Computed properties of Y2Au2S3O (Pm)

This crystal was derived from LaCuO2 (R-3m) by replacing La by Y, then replacing Cu by Au, then replacing 75% of the O by S in an ordered pattern.

Method
We optimised the atoms and lattice with plane-wave PBEsol in our DFT code, keeping the symmetry. We then ran the hybrid HSE06 (our DFT code) and the hybrid HISS+SOC (our DFT code) on the result.

Computing times, on virtual CPUs of a shared Intel Xeon server
Method | k-points | One run
PBEsol (our DFT code) | 7×4×4 | 88 s on 1 CPU
r2SCAN (our DFT code) | 7×4×4 | 70 s on 1 CPU
OFR2 (VASP) | 7×4×4 | not given
HSE06 (our DFT code) | 4×2×2 | 98 s on 1 CPU
HISS+SOC (our DFT code) | 4×2×2 | 6.5 min on 2 CPUs
One run is the wall time to compute the 8-atom cell from scratch, at fixed geometry with those k-points, plus any analysis of its bands, orbitals and charges, which differs between methods.

The cell's proportions changed by 60% as it relaxed. The formation energy's elemental references include the S8 molecule. HISS is a doubly range-separated hybrid on PBE, with exact exchange only at middle range.

Structure
data_Y2Au2S3O
_symmetry_space_group_name_H-M 'Pm'
_symmetry_Int_Tables_number 6
_cell_length_a 5.889
_cell_length_b 3.797
_cell_length_c 7.464
_cell_angle_alpha 90
_cell_angle_beta 92.56
_cell_angle_gamma 90
loop_
_atom_site_label
_atom_site_fract_x
_atom_site_fract_y
_atom_site_fract_z
S1 0.8044 0.5 0.8204
O1 0.8321 0 0.3364
S2 0.2167 0.5 0.1888
S3 0.2353 0 0.6595
Au1 0.4786 0.5 0.9726
Au2 0.5355 0 0.4782
Y1 0.9313 0 0.0585
Y2 0.9662 0.5 0.4857

Stability
At 0 K, PBEsol finds almost no stiffness against one strain, though r2SCAN in our DFT code finds no imaginary vibration at the zone centre.

Properties
Property | Method and value
Band gap (eV) | PBEsol gives 1.58, HSE06 gives 2.62, HISS+SOC gives 2.93
Formation energy (eV/atom) | PBEsol gives −1.476
Volume per atom (Å³) | PBEsol gives 20.85
Mean static permittivity | PBEsol gives 14.1
Harmonic-mean electron mass (m_e) | PBEsol gives 0.471

In PBEsol the gap is indirect; the valence edge is mainly S p. r2SCAN in our DFT code disagrees on the volume per atom, giving 22.48 Å³. The machine-learned potential SevenNet-0 has no result, as it relaxes the crystal to another structure.